Relaxed structures: MgZrSb2

Films of MgZrSb2 with (10-10) faces were cut to different thicknesses. Each has the bulk's composition, and bare surfaces. The in-plane lattice was held at the bulk's, and all atoms relaxed.

The (10-10) surface of MgZrSb2 (P-3m1), 3.5 Å film, relaxed in r2SCAN:
4
Lattice="4.1341 0 0 0 6.9237 0 0 0 15.3511" pbc="T T F"
Sb 0 1.715 6.647
Mg 2.067 0 7.676
Zr 2.067 3.462 7.676
Sb 0 5.209 8.704

The (10-10) surface of MgZrSb2 (P-3m1), 3.5 Å film, relaxed in PBEsol:
4
Lattice="4.0708 0 0 0 6.9016 0 0 0 15.3511" pbc="T T F"
Sb 0 1.727 6.601
Mg 2.035 0 7.676
Zr 2.035 3.451 7.676
Sb 0 5.174 8.75

The (10-10) surface of MgZrSb2 (P-3m1), 7.1 Å film, relaxed in r2SCAN:
8
Lattice="4.1341 0 0 0 6.9237 0 0 0 18.8777" pbc="T T F"
Sb 0 1.724 6.461
Mg 2.067 0.097 7.771
Zr 2.067 3.197 7.805
Sb 0 5.178 8.604
Sb 2.067 1.746 10.273
Zr 0 3.727 11.073
Mg 0 6.827 11.107
Sb 2.067 5.199 12.416

The (10-10) surface of MgZrSb2 (P-3m1), 7.1 Å film, relaxed in PBEsol:
8
Lattice="4.0708 0 0 0 6.9016 0 0 0 18.8777" pbc="T T F"
Sb 0 1.76 6.477
Mg 2.035 0.13 7.762
Zr 2.035 3.228 7.849
Sb 0 5.195 8.616
Sb 2.035 1.707 10.262
Zr 0 3.673 11.028
Mg 0 6.771 11.116
Sb 2.035 5.141 12.401

The (10-10) surface of MgZrSb2 (P-3m1), 10.6 Å film, relaxed in r2SCAN:
12
Lattice="4.1341 0 0 0 6.9237 0 0 0 22.4043" pbc="T T F"
Sb 0 1.759 6.404
Mg 2.067 0.073 7.655
Zr 2.067 3.269 7.758
Sb 0 5.165 8.731
Sb 2.067 1.688 10.097
Mg 0 0 11.202
Zr 0 3.462 11.202
Sb 2.067 5.236 12.307
Sb 0 1.758 13.673
Zr 2.067 3.655 14.647
Mg 2.067 6.851 14.749
Sb 0 5.165 16

The (10-10) surface of MgZrSb2 (P-3m1), 10.6 Å film, relaxed in PBEsol:
12
Lattice="4.0708 0 0 0 6.9016 0 0 0 22.4043" pbc="T T F"
Sb 0 1.794 6.445
Mg 2.035 0.092 7.661
Zr 2.035 3.299 7.83
Sb 0 5.178 8.776
Sb 2.035 1.677 10.106
Mg 0 0 11.202
Zr 0 3.451 11.202
Sb 2.035 5.224 12.298
Sb 0 1.724 13.629
Zr 2.035 3.603 14.574
Mg 2.035 6.81 14.743
Sb 0 5.108 15.959

The (10-10) surface of MgZrSb2 (P-3m1), 14.1 Å film, relaxed in r2SCAN:
16
Lattice="4.1341 0 0 0 6.9237 0 0 0 25.9309" pbc="T T F"
Sb 0 1.757 6.373
Mg 2.067 0.073 7.636
Zr 2.067 3.258 7.742
Sb 0 5.166 8.689
Sb 2.067 1.697 10.083
Mg 0 6.873 11.13
Zr 0 3.476 11.218
Sb 2.067 5.206 12.382
Sb 0 1.718 13.549
Zr 2.067 3.448 14.713
Mg 2.067 0.051 14.801
Sb 0 5.227 15.848
Sb 2.067 1.758 17.242
Zr 0 3.665 18.189
Mg 0 6.851 18.295
Sb 2.067 5.167 19.558

The (10-10) surface of MgZrSb2 (P-3m1), 14.1 Å film, relaxed in PBEsol:
16
Lattice="4.0708 0 0 0 6.9016 0 0 0 25.9309" pbc="T T F"
Sb 0 1.79 6.442
Mg 2.035 0.094 7.681
Zr 2.035 3.287 7.838
Sb 0 5.172 8.761
Sb 2.035 1.691 10.124
Mg 0 6.853 11.165
Zr 0 3.47 11.251
Sb 2.035 5.198 12.397
Sb 0 1.704 13.534
Zr 2.035 3.432 14.68
Mg 2.035 0.048 14.766
Sb 0 5.21 15.807
Sb 2.035 1.73 17.17
Zr 0 3.615 18.093
Mg 0 6.808 18.25
Sb 2.035 5.112 19.488
